Rb2NaTa3O9 (P-3m1)

This crystal was derived from K2NaTa3O9 (P-3m1; itself made from KTaO3 by substitution) by replacing K by Rb.

Method
We optimised the atoms and lattice with plane-wave HSE06 in our DFT code, keeping the symmetry. For comparison we relaxed it with r2SCAN (our DFT code), the hybrid HISS+SOC (our DFT code) and the machine-learned potential MACE-MPA-0.

Computing times, on virtual CPUs of a shared AMD EPYC server
Method | k-points | One run
HSE06 (our DFT code) | 5×5×4 | 34 s on 4 CPUs
HSE06 (VASP) | 3×3×3 | not given
r2SCAN (our DFT code) | 5×5×4 | 32 s on 1 CPU
mBJ (VASP) | 5×5×4 | not given
HISS+SOC (our DFT code) | 3×3×3 | 1.7 min on 4 CPUs
MACE-MPA-0 | n/a | under 1 s on 1 CPU
One run is the wall time to compute the 15-atom cell from scratch, at fixed geometry with those k-points, plus any analysis of its bands, orbitals and charges, which differs between methods. Semilocal runs correct the energies, forces and stresses of HSE06 (VASP) and HISS+SOC (our DFT code) for a coarse k-mesh, and a single run's time leaves them out.

HISS is a doubly range-separated hybrid on PBE, with exact exchange only at middle range.

Structure
The crystal is trigonal (P-3m1). Its primitive cell in extended XYZ format, in Å:
15
Lattice="5.6573 0 0 -2.8287 4.8994 0 0 0 6.9164" pbc="T T T"
O 2.829 0 3.458
O 1.428 4.09 5.738
O 1.414 2.45 3.458
O 2.829 3.281 1.178
O -1.414 2.45 3.458
O 4.256 0.809 1.178
O 0 1.618 5.738
O 1.401 0.809 1.178
O -1.428 4.09 5.738
Na 0 0 3.458
Rb 0 3.266 1.146
Rb 2.829 1.633 5.77
Ta 0 3.266 4.598
Ta 2.829 1.633 2.318
Ta 0 0 0

Ta has 6 O at 1.99 to 2.00 Å.

Properties
Property | Method and value
Band gap (eV) | HSE06 gives 3.55, r2SCAN gives 2.59, HISS+SOC gives 4.22
Formation energy (eV/atom) | HSE06 gives −2.656, r2SCAN gives −2.839, MACE-MPA-0 gives −2.738
Volume per atom (Å³) | HSE06 gives 12.78, r2SCAN gives 12.84, HISS+SOC gives 12.61, MACE-MPA-0 gives 13.22
Bulk modulus (GPa) | MACE-MPA-0 gives 179
Harmonic-mean electron mass (m_e) | r2SCAN gives 0.422, HISS+SOC gives 0.412
Shear modulus (GPa) | MACE-MPA-0 gives 114

In HSE06 the gap is indirect; the conduction edge is mainly Ta d.

Stability
At 0 K, PBEsol in our DFT code finds it unstable, with imaginary vibration at the zone centre (down to 62i cm⁻¹).